Relaxed structures: CdZnO2

A uniaxial stress strained CdZnO2 along [001]. Positive strain is tensile. Indices refer to the conventional cell of the ordered crystal (Pmc21). The atoms and the rest of the lattice relaxed, so that the only stress is the imposed one.

CdZnO2 (Pmc21), relaxed in PBE (Quantum ESPRESSO):
{"group": "Pmc2_1", "cell": {"a": 3.43, "b": 6.051, "c": 5.561}, "sites": [["Cd", "2a", 0, 0.3268, 0.9994], ["O", "2a", 0, 0.3164, 0.5959], ["O", "2b", 0.5, 0.1398, 0.1431], ["Zn", "2b", 0.5, 0.1615, 0.5009]]}

CdZnO2 (Pmc21), +1% uniaxial strain along [001], relaxed in PBE (Quantum ESPRESSO):
{"group": "Pmc2_1", "cell": {"a": 3.42, "b": 6.026, "c": 5.616}, "sites": [["Cd", "2a", 0, 0.3262, 0.9971], ["O", "2a", 0, 0.3165, 0.5975], ["O", "2b", 0.5, 0.1399, 0.1449], ["Zn", "2b", 0.5, 0.1615, 0.4998]]}

CdZnO2 (Pmc21), +2% uniaxial strain along [001], relaxed in PBE (Quantum ESPRESSO):
{"group": "Pmc2_1", "cell": {"a": 3.41, "b": 6.002, "c": 5.672}, "sites": [["Cd", "2a", 0, 0.3257, 0.995], ["O", "2a", 0, 0.3167, 0.599], ["O", "2b", 0.5, 0.14, 0.1466], ["Zn", "2b", 0.5, 0.1616, 0.4987]]}

CdZnO2 (Pmc21), +3% uniaxial strain along [001], relaxed in PBE (Quantum ESPRESSO):
{"group": "Pmc2_1", "cell": {"a": 3.4, "b": 5.977, "c": 5.727}, "sites": [["Cd", "2a", 0, 0.3251, 0.9928], ["O", "2a", 0, 0.3168, 0.6006], ["O", "2b", 0.5, 0.1401, 0.1482], ["Zn", "2b", 0.5, 0.1616, 0.4978]]}

CdZnO2 (Pmc21), +3% uniaxial strain along [001], other dimensions held, relaxed in PBE (Quantum ESPRESSO):
{"group": "Pmc2_1", "cell": {"a": 3.429, "b": 6.051, "c": 5.727}, "sites": [["Cd", "2a", 0, 0.3263, 0.9953], ["O", "2a", 0, 0.3162, 0.5996], ["O", "2b", 0.5, 0.1403, 0.1463], ["Zn", "2b", 0.5, 0.1607, 0.4982]]}
